Relaxed structures: CaInAlF6

One point defect at a time was put into CaInAlF6: Cu interstitial; H interstitial. The perfect cell has 27 atoms. Its lattice was held, and the atoms relaxed.

CaInAlF6 (P312), relaxed in HSE06:
{"group": "P312", "cell": {"a": 5.592, "c": 5.833}, "sites": [["Al", "1e", "2/3", "1/3", 0], ["Ca", "1a", 0, 0, 0], ["F", "6l", 0.3907, 0.0739, 0.8228], ["In", "1d", "1/3", "2/3", 0.5]]}

A neutral Cu interstitial in CaInAlF6 (P312), 27-atom cell, spin-polarized, relaxed in HSE06:
28
Lattice="-5.5918 0 -5.8327 2.7959 4.8426 -5.8327 2.7959 -4.8426 -5.8327" pbc="T T T"
F 1.873 0.398 -12.88
F -0.732 -1.895 -12.662
F -1.31 1.632 -12.475
Al -0.071 -3.259 -11.673
Ca -0.015 -0.006 -11.662
Ca 5.539 -0.024 -11.669
Al -2.789 1.611 -11.422
F 1.289 1.737 -10.923
F 3.488 0.361 -10.834
F -1.555 -3.332 -10.633
F 0.65 -1.941 -10.634
F -1.873 0.434 -10.383
F -2.219 3.011 -10.416
In 2.454 -1.698 -8.814
In -2.748 -1.576 -8.759
Cu 1.462 0.849 -8.755
In -0.247 2.983 -8.697
F 1.496 -3.417 -7.093
F -0.561 -1.827 -7.132
F -3.674 0.335 -6.879
F -1.365 1.545 -6.88
F 2.048 2.853 -6.674
F 2.136 0.262 -6.593
Al -0.003 -3.208 -6.09
Ca -0.023 0.001 -5.849
F 0.755 -1.937 -5.037
F -2.017 0.327 -4.851
F 1.273 1.431 -4.63

A neutral H interstitial in CaInAlF6 (P312), 27-atom cell, spin-polarized, relaxed in HSE06:
28
Lattice="-5.5918 0 -5.8327 2.7959 4.8426 -5.8327 2.7959 -4.8426 -5.8327" pbc="T T T"
H -0.826 -0.442 -14.423
F 1.807 0.427 -12.771
F -1.22 1.679 -12.563
F -0.747 -2.095 -12.465
Al 2.677 1.583 -11.683
Ca -2.773 -4.674 -11.569
Ca -0.089 -0.091 -11.626
Al -2.733 1.773 -11.569
F 3.427 0.165 -10.737
F 1.218 1.474 -10.62
F 0.78 -1.886 -10.534
F -1.985 0.502 -10.531
F -2.108 3.095 -10.511
F -1.35 -3.427 -10.363
In 3.312 -1.407 -8.987
In 0.009 3.277 -8.707
In -2.731 -1.623 -8.406
F 1.394 -3.332 -6.82
F -0.757 -1.826 -6.786
F 2.202 3.095 -6.774
F 2.034 0.511 -6.726
F -1.238 1.457 -6.691
F -3.48 0.202 -6.593
Ca 0.133 -0.03 -5.689
Al -2.684 1.529 -5.598
F 0.627 -2.029 -4.75
F 1.297 1.758 -4.673
F -1.787 0.337 -4.556

A neutral H interstitial in CaInAlF6 (P312), 27-atom cell, spin-polarized, relaxed in PBEsol:
28
Lattice="-5.5669 0 -5.616 2.7835 4.8211 -5.616 2.7835 -4.8211 -5.616" pbc="T T T"
H -0.771 -0.336 -13.9
F 1.816 0.445 -12.375
F -0.796 -2.064 -12.052
F -1.208 1.654 -12.128
Al 2.687 1.607 -11.278
Ca -0.041 -0.075 -11.208
Ca -2.795 -4.698 -11.105
Al -2.713 1.72 -11.113
F 3.39 0.188 -10.32
F 1.197 1.531 -10.232
F 0.746 -1.875 -10.115
F -1.928 0.449 -10.086
F -2.085 3.053 -10.052
F -1.394 -3.405 -9.933
In 3.346 -1.409 -8.486
In 0.027 3.24 -8.381
In -2.728 -1.622 -8.186
F 1.444 -3.299 -6.61
F -0.713 -1.781 -6.62
F 2.044 0.44 -6.504
F -1.263 1.458 -6.492
F 2.161 3.043 -6.525
F -3.519 0.202 -6.387
Ca 0.108 -0.007 -5.487
Al -2.711 1.518 -5.391
F 0.636 -1.976 -4.546
F -1.81 0.315 -4.355
F 1.305 1.683 -4.429

A neutral H interstitial in CaInAlF6 (P312), 27-atom cell, spin-polarized, relaxed in r2SCAN:
28
Lattice="-5.5724 0 -5.6433 2.7862 4.8258 -5.6433 2.7862 -4.8258 -5.6433" pbc="T T T"
H -0.993 -0.468 -13.835
F 1.761 0.385 -12.475
F -1.165 1.798 -12.184
F -0.825 -2.258 -11.966
Ca -0.175 -0.141 -11.385
Al 2.615 1.521 -11.359
Al -2.722 1.879 -11.241
Ca -2.728 -4.532 -11.112
F 3.387 0.092 -10.441
F -2.027 0.541 -10.259
F 1.16 1.369 -10.31
F 0.866 -1.839 -10.202
F -2.147 3.147 -10.103
F -1.193 -3.507 -9.812
In 3.143 -1.422 -8.754
In 0.077 3.281 -8.432
In -2.766 -1.498 -8.074
F 1.358 -3.333 -6.667
F -0.807 -1.835 -6.61
F 2.035 0.649 -6.649
F 2.267 3.242 -6.621
F -1.218 1.387 -6.486
F -3.368 0.049 -6.209
Ca 0.228 -0.073 -5.541
Al -2.587 1.466 -5.308
F 0.586 -2.102 -4.595
F 1.25 1.831 -4.588
F -1.582 0.368 -4.266
